Relaxed structures: Co2Ni8Zn

Films of Co2Ni8Zn with (100) faces were cut to different thicknesses. Each has the bulk's composition, and bare surfaces. Indices refer to the conventional cell of the ordered crystal (C2/m). The in-plane lattice was held at the bulk's, and all atoms relaxed.

The (100) surface of Co2Ni8Zn (C2/m), 6.1 Å film, spin-polarized, relaxed in PBEsol:
11
Lattice="3.4792 0 0 0 5.497 0 0 0 18.5574" pbc="T T F"
Co 0 4.405 6.699
Ni 1.74 0.489 7.127
Ni 0 2.166 7.519
Ni 1.74 3.821 8.12
Ni 0 5.468 8.755
Zn 1.74 1.615 9.279
Ni 0 3.259 9.802
Ni 1.74 4.905 10.437
Ni 0 1.064 11.039
Ni 1.74 2.741 11.431
Co 0 4.321 11.858

The (100) surface of Co2Ni8Zn (C2/m), 6.1 Å film, spin-polarized, relaxed in r2SCAN:
11
Lattice="3.5186 0 0 0 5.4842 0 0 0 18.5574" pbc="T T F"
Co 0 4.414 6.657
Ni 1.759 0.522 7.137
Ni 0 2.165 7.543
Ni 1.759 3.829 8.104
Ni 0 5.457 8.755
Zn 1.759 1.611 9.279
Ni 0 3.249 9.802
Ni 1.759 4.877 10.453
Ni 0 1.057 11.015
Ni 1.759 2.7 11.421
Co 0 4.292 11.901

The (100) surface of Co2Ni8Zn (C2/m), 12.2 Å film, spin-polarized, relaxed in PBEsol:
22
Lattice="3.4792 0 0 0 5.497 0 0 0 24.639" pbc="T T F"
Co 0 4.404 6.692
Ni 1.74 0.488 7.127
Ni 0 2.172 7.529
Ni 1.74 3.823 8.135
Ni 0 5.462 8.739
Zn 1.74 1.635 9.271
Ni 0 3.286 9.84
Ni 1.74 4.883 10.417
Ni 0 1.036 10.977
Ni 1.74 2.698 11.507
Co 0 4.354 12.05
Co 1.74 0.49 12.589
Ni 0 2.147 13.132
Ni 1.74 3.808 13.662
Ni 0 5.458 14.222
Ni 1.74 1.558 14.799
Zn 0 3.209 15.368
Ni 1.74 4.879 15.9
Ni 0 1.021 16.504
Ni 1.74 2.672 17.11
Ni 0 4.356 17.512
Co 1.74 0.44 17.947

The (100) surface of Co2Ni8Zn (C2/m), 18.2 Å film, spin-polarized, relaxed in PBEsol:
33
Lattice="3.4792 0 0 0 5.497 0 0 0 30.7207" pbc="T T F"
Co 0 4.405 6.687
Ni 1.74 0.488 7.126
Ni 0 2.173 7.531
Ni 1.74 3.824 8.131
Ni 0 5.461 8.737
Zn 1.74 1.636 9.272
Ni 0 3.286 9.841
Ni 1.74 4.882 10.414
Ni 0 1.034 10.975
Ni 1.74 2.697 11.511
Co 0 4.353 12.051
Co 1.74 0.487 12.583
Ni 0 2.145 13.129
Ni 1.74 3.813 13.667
Ni 0 5.457 14.233
Ni 1.74 1.554 14.785
Zn 0 3.229 15.36
Ni 1.74 4.904 15.936
Ni 0 1.002 16.488
Ni 1.74 2.646 17.054
Ni 0 4.313 17.592
Co 1.74 0.475 18.137
Co 0 2.106 18.669
Ni 1.74 3.762 19.21
Ni 0 5.425 19.746
Ni 1.74 1.576 20.307
Ni 0 3.173 20.879
Zn 1.74 4.823 21.449
Ni 0 0.998 21.984
Ni 1.74 2.635 22.589
Ni 0 4.286 23.19
Ni 1.74 0.473 23.595
Co 0 2.054 24.034

The (100) surface of Co2Ni8Zn (C2/m), 18.2 Å film, spin-polarized, relaxed in r2SCAN:
33
Lattice="3.5186 0 0 0 5.4842 0 0 0 30.7207" pbc="T T F"
Co 0 4.445 6.62
Ni 1.759 0.582 7.096
Ni 0 2.214 7.505
Ni 1.759 3.858 8.084
Ni 0 0.016 8.681
Zn 1.759 1.683 9.251
Ni 0 3.327 9.807
Ni 1.759 4.909 10.371
Ni 0 1.063 10.93
Ni 1.759 2.727 11.49
Co 0 4.368 12.044
Co 1.759 0.502 12.557
Ni 0 2.144 13.115
Ni 1.759 3.811 13.67
Ni 0 5.446 14.239
Ni 1.759 1.549 14.774
Zn 0 3.222 15.36
Ni 1.759 4.895 15.947
Ni 0 0.998 16.481
Ni 1.759 2.633 17.051
Ni 0 4.3 17.605
Co 1.759 0.457 18.164
Co 0 2.076 18.676
Ni 1.759 3.717 19.231
Ni 0 5.38 19.79
Ni 1.759 1.535 20.349
Ni 0 3.116 20.914
Zn 1.759 4.761 21.47
Ni 0 0.943 22.04
Ni 1.759 2.585 22.636
Ni 0 4.23 23.216
Ni 1.759 0.378 23.625
Co 0 1.999 24.101
